Relaxed structures: Li2TaNbO6

In Li2TaNbO6, every Li atom was replaced by Na, K or Ag. Each began in the structure of Li2TaNbO6, and the atoms and the lattice relaxed within its symmetry.

Ag2TaNbO6 (P4/m), unstable to distortion according to a learned potential, relaxed in PBEsol (VASP):
{"group": "P4/m", "cell": {"a": 5.504, "c": 3.954}, "sites": [["Ag", "2f", 0, 0.5, 0.5], ["Nb", "1c", 0.5, 0.5, 0], ["O", "1b", 0, 0, 0.5], ["O", "1d", 0.5, 0.5, 0.5], ["O", "4j", 0.195, 0.3054, 0], ["Ta", "1a", 0, 0, 0]]}
